Relaxed structures: MoWS4

In MoWS4, every W atom was replaced by Ti, Zr or Sn. Each began in the structure of MoWS4, and the atoms and the lattice relaxed within its symmetry.

TiMoS4 (P-6m2), relaxed in r2SCAN+D3(BJ) (VASP):
{"group": "P-6m2", "cell": {"a": 3.243, "c": 12.137}, "sites": [["Mo", "1d", "1/3", "2/3", 0.5], ["S", "2g", 0, 0, 0.3741], ["S", "2h", "1/3", "2/3", 0.1248], ["Ti", "1a", 0, 0, 0]]}

TiMoS4 (P-6m2), relaxed in LDA (GPAW):
{"group": "P-6m2", "cell": {"a": 3.184, "c": 11.773}, "sites": [["Mo", "1d", "1/3", "2/3", 0.5], ["S", "2g", 0, 0, 0.3703], ["S", "2h", "1/3", "2/3", 0.1287], ["Ti", "1a", 0, 0, 0]]}

SnMoS4 (P-6m2), relaxed in r2SCAN+D3(BJ) (VASP):
{"group": "P-6m2", "cell": {"a": 3.375, "c": 12.186}, "sites": [["Mo", "1d", "1/3", "2/3", 0.5], ["S", "2g", 0, 0, 0.3774], ["S", "2h", "1/3", "2/3", 0.1334], ["Sn", "1a", 0, 0, 0]]}

SnMoS4 (P-6m2), relaxed in LDA (GPAW):
{"group": "P-6m2", "cell": {"a": 3.333, "c": 11.677}, "sites": [["Mo", "1d", "1/3", "2/3", 0.5], ["S", "2g", 0, 0, 0.3728], ["S", "2h", "1/3", "2/3", 0.1397], ["Sn", "1a", 0, 0, 0]]}

TiMoS4 (P-6m2), held on the lattice of MoWS4, relaxed in r2SCAN+D3(BJ) (VASP) (doubtful):
{"group": "P-6m2", "cell": {"a": 3.169, "c": 12.359}, "sites": [["Mo", "1d", "1/3", "2/3", 0.5], ["S", "2g", 0, 0, 0.3743], ["S", "2h", "1/3", "2/3", 0.1242], ["Ti", "1a", 0, 0, 0]]}

TiMoS4 (P-6m2), held on the lattice of MoWS4, relaxed in PBE+D3(BJ) (VASP):
{"group": "P-6m2", "cell": {"a": 3.152, "c": 12.1}, "sites": [["Mo", "1d", "1/3", "2/3", 0.5], ["S", "2g", 0, 0, 0.3708], ["S", "2h", "1/3", "2/3", 0.1278], ["Ti", "1a", 0, 0, 0]]}

TiMoS4 (P-6m2), held on the lattice of MoWS4, relaxed in LDA (GPAW):
{"group": "P-6m2", "cell": {"a": 3.122, "c": 12.1}, "sites": [["Mo", "1d", "1/3", "2/3", 0.5], ["S", "2g", 0, 0, 0.3719], ["S", "2h", "1/3", "2/3", 0.127], ["Ti", "1a", 0, 0, 0]]}
